Relaxed structures: Ga2PAs

One point defect at a time was put into Ga2PAs: P vacancy; Ga vacancy; As-on-Ga antisite. The perfect cell has 32 atoms. Its lattice was held, and the atoms relaxed.

A neutral P vacancy in Ga2PAs (P-4m2), 32-atom cell, relaxed in PBEsol:
{"group": "I-42m", "cell": {"a": 11.093, "c": 11.097}, "sites": [["As", "16j", 0.0012, 0.2459, 0.7439], ["Ga", "8i", 0.1175, 0.1175, 0.6026], ["Ga", "8i", 0.1245, 0.1245, 0.1235], ["Ga", "16j", 0.1248, 0.3729, 0.8776], ["P", "2a", 0, 0, 0], ["P", "4c", 0, 0.5, 0], ["P", "8i", 0.2489, 0.2489, 0.999]]}

A neutral Ga vacancy in Ga2PAs (P-4m2), 32-atom cell, relaxed in PBEsol:
{"group": "Fmm2", "cell": {"a": 15.687, "b": 15.687, "c": 11.097}, "sites": [["As", "8c", 0, 0.1018, 0.3852], ["As", "8c", 0, 0.1296, 0.8744], ["As", "16e", 0.2484, 0.1241, 0.3742], ["Ga", "4a", 0, 0, 0.0026], ["Ga", "8b", 0.25, 0.25, 0.0049], ["Ga", "8c", 0, 0.2402, 0.504], ["Ga", "8d", 0.2454, 0, 0.508], ["Ga", "16e", 0.1207, 0.1232, 0.2469], ["Ga", "16e", 0.1253, 0.121, 0.7426], ["P", "8d", 0.1167, 0, 0.617], ["P", "8d", 0.1259, 0, 0.1223], ["P", "16e", 0.1243, 0.249, 0.6265]]}

A neutral As-on-Ga antisite in Ga2PAs (P-4m2), 32-atom cell, relaxed in PBEsol:
{"group": "Fmm2", "cell": {"a": 15.687, "b": 15.687, "c": 11.097}, "sites": [["As", "4a", 0, 0, 0.5098], ["As", "8c", 0, 0.1249, 0.8732], ["As", "8c", 0, 0.1282, 0.37], ["As", "16e", 0.2497, 0.1256, 0.376], ["Ga", "4a", 0, 0, 0.0031], ["Ga", "8b", 0.25, 0.25, 0.0052], ["Ga", "8c", 0, 0.2491, 0.0048], ["Ga", "8d", 0.246, 0, 0.0033], ["Ga", "16e", 0.1263, 0.1247, 0.2439], ["Ga", "16e", 0.1265, 0.1259, 0.7462], ["P", "8d", 0.123, 0, 0.1241], ["P", "8d", 0.1364, 0, 0.6316], ["P", "16e", 0.1251, 0.2499, 0.1247]]}
